Relaxed structures: Fe2Si

In Fe2Si, one Fe atom in 24 (next to 8 Fe) was replaced by Ru or Os. All runs used one cell of 36 atoms, in which the atoms and the lattice relaxed.

Ru substituting for Fe (next to 8 Fe) in Fe2Si (P-3m1), 1 in 24, spin-polarized, relaxed in r2SCAN (doubtful):
{"group": "P-31m", "cell": {"a": 6.796, "c": 9.708}, "sites": [["Fe", "1b", 0, 0, 0.5], ["Fe", "2c", "1/3", "2/3", 0], ["Fe", "2d", "1/3", "2/3", 0.5], ["Fe", "2e", 0, 0, 0.2524], ["Fe", "4h", "1/3", "2/3", 0.251], ["Fe", "6k", 0, 0.3326, 0.4104], ["Fe", "6k", 0, 0.3368, 0.9081], ["Ru", "1a", 0, 0, 0], ["Si", "6k", 0, 0.3337, 0.1604], ["Si", "6k", 0, 0.3348, 0.657]]}

Ru substituting for Fe (next to 8 Fe) in Fe2Si (P-3m1), 1 in 24, spin-polarized, relaxed in PBEsol:
{"group": "P-31m", "cell": {"a": 6.746, "c": 9.598}, "sites": [["Fe", "1b", 0, 0, 0.5], ["Fe", "2c", "1/3", "2/3", 0], ["Fe", "2d", "1/3", "2/3", 0.5], ["Fe", "2e", 0, 0, 0.2536], ["Fe", "4h", "1/3", "2/3", 0.2507], ["Fe", "6k", 0, 0.3327, 0.5885], ["Fe", "6k", 0, 0.338, 0.0915], ["Ru", "1a", 0, 0, 0], ["Si", "6k", 0, 0.3318, 0.839], ["Si", "6k", 0, 0.3347, 0.3414]]}

Os substituting for Fe (next to 8 Fe) in Fe2Si (P-3m1), 1 in 24, spin-polarized, relaxed in r2SCAN (doubtful):
{"group": "P-31m", "cell": {"a": 6.881, "c": 9.821}, "sites": [["Fe", "1b", 0, 0, 0.5], ["Fe", "2c", "1/3", "2/3", 0], ["Fe", "2d", "1/3", "2/3", 0.5], ["Fe", "2e", 0, 0, 0.2533], ["Fe", "4h", "1/3", "2/3", 0.2502], ["Fe", "6k", 0, 0.3356, 0.4058], ["Fe", "6k", 0, 0.34, 0.9023], ["Os", "1a", 0, 0, 0], ["Si", "6k", 0, 0.3275, 0.1541], ["Si", "6k", 0, 0.3299, 0.6504]]}

Os substituting for Fe (next to 8 Fe) in Fe2Si (P-3m1), 1 in 24, spin-polarized, relaxed in PBEsol:
{"group": "P-31m", "cell": {"a": 6.754, "c": 9.605}, "sites": [["Fe", "1b", 0, 0, 0.5], ["Fe", "2c", "1/3", "2/3", 0], ["Fe", "2d", "1/3", "2/3", 0.5], ["Fe", "2e", 0, 0, 0.2533], ["Fe", "4h", "1/3", "2/3", 0.2506], ["Fe", "6k", 0, 0.3325, 0.4113], ["Fe", "6k", 0, 0.3379, 0.9087], ["Os", "1a", 0, 0, 0], ["Si", "6k", 0, 0.3323, 0.1617], ["Si", "6k", 0, 0.3348, 0.6582]]}
